Relaxed structures: CoAl

One point defect at a time was put into CoAl: Co vacancy; Co-on-Al antisite; H interstitial. The perfect cell has 32 atoms. Its lattice was held, and the atoms relaxed.

A neutral H interstitial in CoAl (Pm-3m), 32-atom cell, spin-polarized, relaxed in PBE:
{"group": "I4/mmm", "cell": {"a": 8.067, "c": 11.408}, "sites": [["Al", "8i", 0, 0.2492, 0], ["Al", "8j", 0, 0.2541, 0.5], ["Al", "16n", 0, 0.2514, 0.2486], ["Co", "4e", 0, 0, 0.124], ["Co", "4e", 0, 0, 0.3655], ["Co", "8g", 0, 0.5, 0.1251], ["Co", "16m", 0.2491, 0.2491, 0.3752], ["H", "2b", 0, 0, 0.5]]}
